Crystal record: Gd5In (P4/mmm)

This crystal was derived from Y5Zn (P4/mmm) by replacing Zn by In, then replacing Y by Gd.

The geometry is from PBEsol (420 eV cutoff) under symmetry constraints. Values from the hybrid HISS and the machine-learned potential SevenNet-0 follow a separate relaxation.

Computing times, on virtual CPUs of a shared AMD EPYC server
Method | k-points | One run
PBEsol | 11×11×3 | 88 s on 1 CPU
r2SCAN | 11×11×3 | 53 s on 2 CPUs
HISS | 9×9×3 | 50 s on 16 CPUs
SevenNet-0 | n/a | under 1 s on 1 CPU
One run is the wall time to compute the 6-atom cell from scratch, at fixed geometry with those k-points, plus any analysis of its bands, orbitals and charges, which differs between methods.

PBEsol: Without U the 4f levels lie too near the Fermi level. HISS: An open 4f shell can settle in one of several states, which need not be the lowest. HISS tends to make a metal's bands too wide and its moments too large, so a GGA is often nearer to measurement. HISS is a doubly range-separated hybrid on PBE, with exact exchange only at middle range. The density of states is a broadened average over interpolated bands, and can be 20% or more from the value at the Fermi level itself. Bulk Gd5In was computed with parallel spins. At its relaxed geometry under PBEsol, the lower of two antiparallel starts ends within 15 meV per magnetic atom, so the true order is left open.

The crystal is tetragonal (P4/mmm). Its primitive cell in extended XYZ format, in Å:
6
Lattice="3.5377 0 0 0 3.5377 0 0 0 14.0459" pbc="T T T"
In 1.769 1.769 7.023
Gd 0 0 0
Gd 0 0 4.939
Gd 0 0 9.107
Gd 1.769 1.769 2.449
Gd 1.769 1.769 11.597

At 0 K, PBEsol finds no imaginary vibration at the zone centre.

Formation energy (eV/atom): PBEsol gives −0.162, SevenNet-0 gives −0.186
Spin moment per atom (μB): PBEsol gives 6.17, HISS gives 6.74
Volume per atom (Å³): PBEsol gives 29.30, HISS gives 32.98, SevenNet-0 gives 31.17
Bulk modulus (GPa): PBEsol gives 40, SevenNet-0 gives 39
Density of states at E_F (states/eV per atom): PBEsol gives 1.65, HISS gives 0.65
Shear modulus (GPa): PBEsol gives 22, SevenNet-0 gives 7

It has no band gap in PBEsol, and the states at the Fermi level are mainly Gd d and Gd f. It has none in HISS either.